Relaxed structures: InGaN2

In InGaN2, one Ga atom in 6 (site 2 of 3) was replaced by Si, Zn or Cd. All runs used one cell of 24 atoms, in which the atoms and the lattice relaxed.

InGaN2 (Pm), relaxed in r2SCAN:
{"group": "Pm", "cell": {"a": 5.822, "b": 3.35, "c": 8.261, "beta": 90.06}, "sites": [["Ga", "1a", 0.0029, 0, 0.9931], ["Ga", "1b", 0.1652, 0.5, 0.6755], ["Ga", "1b", 0.4967, 0.5, 0.0015], ["In", "1a", 0.3292, 0, 0.3357], ["In", "1a", 0.667, 0, 0.6759], ["In", "1b", 0.8368, 0.5, 0.3246], ["N", "1a", 0.004, 0, 0.2247], ["N", "1a", 0.313, 0, 0.5977], ["N", "1a", 0.6655, 0, 0.9354], ["N", "1b", 0.167, 0.5, 0.915], ["N", "1b", 0.497, 0.5, 0.2354], ["N", "1b", 0.8556, 0.5, 0.5856]]}

InGaN2 (Pm), relaxed in PBEsol:
{"group": "Pm", "cell": {"a": 5.814, "b": 3.346, "c": 8.249, "beta": 90.06}, "sites": [["Ga", "1a", 0.0029, 0, 0.9929], ["Ga", "1b", 0.1654, 0.5, 0.6754], ["Ga", "1b", 0.4966, 0.5, 0.0013], ["In", "1a", 0.3293, 0, 0.3359], ["In", "1a", 0.6669, 0, 0.6757], ["In", "1b", 0.8367, 0.5, 0.3249], ["N", "1a", 0.0039, 0, 0.225], ["N", "1a", 0.3132, 0, 0.5975], ["N", "1a", 0.6655, 0, 0.9353], ["N", "1b", 0.1671, 0.5, 0.9151], ["N", "1b", 0.497, 0.5, 0.2356], ["N", "1b", 0.8553, 0.5, 0.5856]]}

Si substituting for Ga (site 2 of 3) in InGaN2 (Pm), 1 in 6, relaxed in r2SCAN:
24
Lattice="0 -6.6634 0 5.8318 -3.3317 -0.0077 -0.0111 3.3317 8.2149" pbc="T T T"
Ga 5.825 -6.677 0.072
Ga 5.825 -3.318 0.072
N 1.949 -6.662 0.536
N 1.949 -3.334 0.536
N 4.853 -8.329 0.693
N 4.867 -4.998 0.844
Ga 4.891 -8.329 2.638
Si 4.87 -4.998 2.643
In 1.94 -6.666 2.675
In 1.94 -3.329 2.675
N 4.076 -6.515 3.226
N 4.076 -3.48 3.226
N 0.678 -1.666 3.323
N 0.829 -4.998 3.41
In 3.909 -6.651 5.433
In 3.909 -3.345 5.433
In 0.934 -1.666 5.537
In 0.949 1.666 5.562
N 2.926 -4.998 6.283
N 2.931 -1.666 6.263
N 5.786 -6.668 6.381
N 5.786 -3.327 6.381
Ga 2.921 -4.998 8.204
Ga 2.902 -1.666 8.208

Si substituting for Ga (site 2 of 3) in InGaN2 (Pm), 1 in 6, relaxed in PBEsol:
24
Lattice="0 -6.6585 0 5.8211 -3.3293 -0.0072 -0.0103 3.3293 8.2028" pbc="T T T"
Ga 5.814 -6.672 0.074
Ga 5.814 -3.316 0.074
N 1.946 -6.657 0.535
N 1.946 -3.331 0.535
N 4.843 -8.323 0.692
N 4.857 -4.994 0.839
Ga 4.88 -8.323 2.637
Si 4.86 -4.994 2.642
In 1.938 -6.66 2.671
In 1.938 -3.327 2.671
N 4.067 -6.515 3.225
N 4.067 -3.473 3.225
N 0.685 -1.665 3.323
N 0.831 -4.994 3.406
In 3.901 -6.645 5.424
In 3.901 -3.342 5.424
In 0.931 -1.665 5.527
In 0.948 1.665 5.551
N 2.921 -4.994 6.272
N 2.925 -1.665 6.25
N 5.777 -6.664 6.37
N 5.777 -3.324 6.37
Ga 2.917 -4.994 8.195
Ga 2.899 -1.665 8.197

Zn substituting for Ga (site 2 of 3) in InGaN2 (Pm), 1 in 6, spin-polarized, relaxed in r2SCAN:
24
Lattice="0 -6.7154 0 5.8009 -3.3577 0.0086 0.0122 3.3577 8.2952" pbc="T T T"
Ga 5.773 -6.703 0.068
Ga 5.773 -3.37 0.068
N 1.937 -6.718 0.542
N 1.937 -3.356 0.542
N 4.827 -5.037 0.645
N 4.833 -8.394 0.711
Ga 4.834 -8.394 2.704
In 1.94 -6.722 2.689
Zn 4.834 -5.037 2.686
In 1.94 -3.351 2.689
N 3.972 -6.765 3.37
N 0.849 -5.037 3.436
N 3.972 -3.308 3.37
N 0.882 -1.679 3.471
In 3.899 -6.721 5.506
In 3.899 -3.352 5.506
In 0.965 -1.679 5.597
In 0.956 1.679 5.594
N 2.933 -5.037 6.35
N 5.793 -6.712 6.435
N 5.793 -3.361 6.435
N 2.929 -1.679 6.366
Ga 2.932 -5.037 8.291
Ga 2.944 -1.679 8.298

Zn substituting for Ga (site 2 of 3) in InGaN2 (Pm), 1 in 6, spin-polarized, relaxed in PBEsol:
24
Lattice="0 -6.703 0 5.7915 -3.3515 0.0086 0.0123 3.3515 8.2811" pbc="T T T"
Ga 2.927 -5.027 0.006
Ga 5.763 -6.69 0.071
Ga 5.763 -3.364 0.071
N 1.933 -6.705 0.543
N 1.933 -3.35 0.543
N 4.819 -5.027 0.649
N 4.825 -8.379 0.71
Ga 4.825 -8.379 2.701
In 1.939 -6.71 2.687
Zn 4.825 -5.027 2.681
In 1.939 -3.344 2.687
N 3.968 -6.746 3.363
N 0.849 -5.027 3.431
N 3.968 -3.308 3.363
N 0.875 -1.676 3.462
In 3.893 -6.709 5.494
In 3.893 -3.346 5.494
In 0.963 -1.676 5.582
In 0.955 1.676 5.582
N 2.928 -5.027 6.337
N 5.784 -6.699 6.422
N 5.784 -3.356 6.422
N 2.924 -1.676 6.353
Ga 2.928 -5.027 8.28

Cd substituting for Ga (site 2 of 3) in InGaN2 (Pm), 1 in 6, relaxed in r2SCAN:
24
Lattice="0 -6.7858 0 5.8289 -3.3929 0.0188 0.0267 3.3929 8.3823" pbc="T T T"
Ga 5.81 -6.78 0.038
Ga 5.81 -3.398 0.038
N 4.854 -5.089 0.507
N 1.946 -6.79 0.554
N 1.946 -3.389 0.554
N 4.858 -8.482 0.726
Ga 4.865 -8.482 2.743
In 1.953 -6.785 2.711
Cd 4.851 -5.089 2.708
In 1.953 -3.394 2.711
N 3.939 -6.945 3.486
N 0.863 -5.089 3.466
N 3.939 -3.234 3.486
N 1.023 -1.696 3.567
In 3.916 -3.374 5.617
In 3.916 -0.019 5.617
In 0.97 1.696 5.644
In 0.991 -1.696 5.674
N 2.952 -5.089 6.428
N 5.843 -6.778 6.488
N 5.843 -3.401 6.488
N 2.941 -1.696 6.46
Ga 2.957 -5.089 8.383
Ga 2.959 -1.696 8.374

Cd substituting for Ga (site 2 of 3) in InGaN2 (Pm), 1 in 6, relaxed in PBEsol:
24
Lattice="0 -6.7709 0 5.8189 -3.3855 0.0174 0.0247 3.3855 8.3656" pbc="T T T"
Ga 5.8 -6.767 0.041
Ga 5.8 -3.39 0.041
N 4.845 -5.078 0.511
N 1.943 -6.774 0.554
N 1.943 -3.382 0.554
N 4.851 -8.464 0.723
Ga 4.856 -8.464 2.736
In 1.95 -6.77 2.708
Cd 4.84 -5.078 2.7
In 1.95 -3.387 2.708
N 3.935 -6.922 3.476
N 0.863 -5.078 3.461
N 3.935 -3.235 3.476
N 1.012 -1.693 3.554
In 3.908 -3.367 5.602
In 3.908 -0.018 5.602
In 0.967 1.693 5.631
In 0.988 -1.693 5.656
N 2.946 -5.078 6.414
N 2.934 -1.693 6.445
N 5.832 -6.763 6.473
N 5.832 -3.394 6.473
Ga 2.95 -5.078 8.368
Ga 2.951 -1.693 8.361
